Relaxed structures: Pt5S7Se3

A uniaxial stress strained Pt5S7Se3 along [1-100]. Positive strain is tensile. The atoms and the rest of the lattice relaxed, so that the only stress is the imposed one.

Pt5S7Se3 (P3m1), relaxed in rev-vdW-DF2 (VASP):
{"group": "P3m1", "cell": {"a": 3.638, "c": 24.795}, "sites": [["Pt", "1b", "1/3", "2/3", 0.0092], ["Pt", "1b", "1/3", "2/3", 0.2007], ["Pt", "1b", "1/3", "2/3", 0.3921], ["Pt", "1b", "1/3", "2/3", 0.5968], ["Pt", "1b", "1/3", "2/3", 0.8181], ["S", "1a", 0, 0, 0.1525], ["S", "1a", 0, 0, 0.3439], ["S", "1a", 0, 0, 0.961], ["S", "1c", "2/3", "1/3", 0.0574], ["S", "1c", "2/3", "1/3", 0.2489], ["S", "1c", "2/3", "1/3", 0.4404], ["S", "1c", "2/3", "1/3", 0.867], ["Se", "1a", 0, 0, 0.5415], ["Se", "1a", 0, 0, 0.7633], ["Se", "1c", "2/3", "1/3", 0.6523]]}

Pt5S7Se3 (P3m1), -1.6% uniaxial strain along [1-100], relaxed in rev-vdW-DF2 (VASP):
{"group": "Cm", "cell": {"a": 6.199, "b": 3.652, "c": 25.13, "beta": 90.72}, "sites": [["Pt", "2a", 0.3323, 0, 0.6083], ["Pt", "2a", 0.3326, 0, 0.4034], ["Pt", "2a", 0.3331, 0, 0.7994], ["Pt", "2a", 0.3337, 0, 0.9906], ["Pt", "2a", 0.3349, 0, 0.1814], ["S", "2a", 0.0003, 0, 0.8474], ["S", "2a", 0.0009, 0, 0.0386], ["S", "2a", 0.1652, 0.5, 0.5602], ["S", "2a", 0.166, 0.5, 0.7514], ["S", "2a", 0.1666, 0.5, 0.9426], ["S", "2a", 0.1678, 0.5, 0.1326], ["S", "2a", 0.4995, 0.5, 0.6564], ["Se", "2a", 0.0017, 0, 0.236], ["Se", "2a", 0.1658, 0.5, 0.348], ["Se", "2a", 0.4995, 0.5, 0.4584]]}

Pt5S7Se3 (P3m1), -0.8% uniaxial strain along [1-100], relaxed in rev-vdW-DF2 (VASP):
{"group": "Cm", "cell": {"a": 6.249, "b": 3.645, "c": 24.968, "beta": 90.35}, "sites": [["Pt", "2a", 0.3329, 0, 0.6081], ["Pt", "2a", 0.333, 0, 0.4033], ["Pt", "2a", 0.3332, 0, 0.7993], ["Pt", "2a", 0.3336, 0, 0.9907], ["Pt", "2a", 0.3341, 0, 0.1817], ["S", "2a", 0.0001, 0, 0.8474], ["S", "2a", 0.0004, 0, 0.0388], ["S", "2a", 0.166, 0.5, 0.5599], ["S", "2a", 0.1663, 0.5, 0.7512], ["S", "2a", 0.1667, 0.5, 0.9426], ["S", "2a", 0.1672, 0.5, 0.1328], ["S", "2a", 0.4998, 0.5, 0.6563], ["Se", "2a", 0.0008, 0, 0.2363], ["Se", "2a", 0.1663, 0.5, 0.3479], ["Se", "2a", 0.4997, 0.5, 0.4584]]}

Pt5S7Se3 (P3m1), +0.8% uniaxial strain along [1-100], relaxed in rev-vdW-DF2 (VASP):
{"group": "Cm", "cell": {"a": 6.35, "b": 3.629, "c": 24.677, "beta": 90.33}, "sites": [["Pt", "2a", 0.1664, 0.5, 0.403], ["Pt", "2a", 0.1664, 0.5, 0.6076], ["Pt", "2a", 0.1665, 0.5, 0.7992], ["Pt", "2a", 0.1668, 0.5, 0.9909], ["Pt", "2a", 0.1673, 0.5, 0.1824], ["S", "2a", 0.0001, 0, 0.8474], ["S", "2a", 0.0004, 0, 0.0391], ["S", "2a", 0.3329, 0, 0.5593], ["S", "2a", 0.333, 0, 0.751], ["S", "2a", 0.3333, 0, 0.9427], ["S", "2a", 0.3337, 0, 0.1333], ["S", "2a", 0.4999, 0.5, 0.6559], ["Se", "2a", 0.0006, 0, 0.2371], ["Se", "2a", 0.3331, 0, 0.3475], ["Se", "2a", 0.4998, 0.5, 0.4583]]}

Pt5S7Se3 (P3m1), +1.6% uniaxial strain along [1-100], relaxed in rev-vdW-DF2 (VASP):
{"group": "Cm", "cell": {"a": 6.4, "b": 3.622, "c": 24.517, "beta": 90.63}, "sites": [["Pt", "2a", 0.166, 0.5, 0.4027], ["Pt", "2a", 0.1662, 0.5, 0.6072], ["Pt", "2a", 0.1665, 0.5, 0.7991], ["Pt", "2a", 0.1671, 0.5, 0.9911], ["Pt", "2a", 0.1677, 0.5, 0.1829], ["S", "2a", 0, 0, 0.6556], ["S", "2a", 0.0002, 0, 0.8474], ["S", "2a", 0.0008, 0, 0.0394], ["S", "2a", 0.3325, 0, 0.5588], ["S", "2a", 0.3327, 0, 0.7509], ["S", "2a", 0.3334, 0, 0.9428], ["S", "2a", 0.334, 0, 0.1337], ["Se", "2a", 0.001, 0, 0.2377], ["Se", "2a", 0.3327, 0, 0.3471], ["Se", "2a", 0.4994, 0.5, 0.4582]]}

Pt5S7Se3 (P3m1), +1.6% uniaxial strain along [1-100], other dimensions held, relaxed in rev-vdW-DF2 (VASP):
{"group": "Cm", "cell": {"a": 6.4, "b": 3.637, "c": 24.826, "beta": 90.0}, "sites": [["Pt", "2a", 0.1657, 0.5, 0.1823], ["Pt", "2a", 0.166, 0.5, 0.9908], ["Pt", "2a", 0.1666, 0.5, 0.7991], ["Pt", "2a", 0.1672, 0.5, 0.6076], ["Pt", "2a", 0.1679, 0.5, 0.4033], ["S", "2a", 0.3335, 0, 0.1339], ["S", "2a", 0.3338, 0, 0.9432], ["S", "2a", 0.3344, 0, 0.7515], ["S", "2a", 0.335, 0, 0.5599], ["S", "2a", 0.4983, 0.5, 0.0384], ["S", "2a", 0.4989, 0.5, 0.8468], ["S", "2a", 0.4995, 0.5, 0.6553], ["Se", "2a", 0.3362, 0, 0.3484], ["Se", "2a", 0.4974, 0.5, 0.2364], ["Se", "2a", 0.4996, 0.5, 0.4579]]}
